Crystal record: Ac2ZnPb (Fm-3m)

This crystal was built from Ac2ZnSn (Fm-3m) by replacing Sn by Pb.

Structure relaxed by r2SCAN in our DFT code. Also run on that structure: LAK (VASP). Relaxed separately: PBEsol (VASP) and the machine-learned potential PET-OMat-S.

Computing times, on virtual CPUs of a shared Intel Xeon (Granite Rapids) server
Method | k-points | One run
r2SCAN (our DFT code) | 8×8×8 | 69 s on 1 CPU
PBEsol (VASP) | 8×8×8 | not given
LAK (VASP) | 8×8×8 | not given
PET-OMat-S | n/a | under 1 s on 1 CPU
One run is the wall time to compute the 4-atom cell from scratch, at fixed geometry with those k-points, plus any analysis of its bands, orbitals and charges, which differs between methods.

The Fermi velocity is from interpolated bands, which at times puts it 10 to 20% too low. The density of states is a broadened average over interpolated bands, and can be 20% or more from the value at the Fermi level itself.

The crystal is cubic (Fm-3m). Its primitive cell in extended XYZ format, in Å:
4
Lattice="-2.8659 -2.8659 4.0529 -2.8659 2.8659 4.0529 -5.7317 0 0" pbc="T T T"
Zn 0 0 0
Pb -5.732 0 4.053
Ac -8.598 0 6.079
Ac -2.866 0 2.026

Property | r2SCAN | PBEsol | PET-OMat-S | LAK
Formation energy (eV/atom) | −0.441 | −0.355 | −0.359 | n/a
Volume per atom (Å³) | 33.29 | 31.66 | 33.47 | n/a
Bulk modulus (GPa) | 45 | 47 | 36 | n/a
Density of states at E_F (states/eV per atom) | 0.85 | 0.96 | n/a | 0.78
Shear modulus (GPa) | 17 | 16 | 12 | n/a
Debye temperature from elasticity (K) | 142 | 136 | 121 | n/a
Highest phonon at Γ (cm⁻¹) | n/a | 91 | 85 | n/a
Mean Fermi velocity (10⁵ m/s) | 4.1 | 3.6 | n/a | 4.5

It has no band gap in r2SCAN, and the states at the Fermi level are mainly Ac d.

At 0 K, PBEsol finds no imaginary vibration at the zone centre.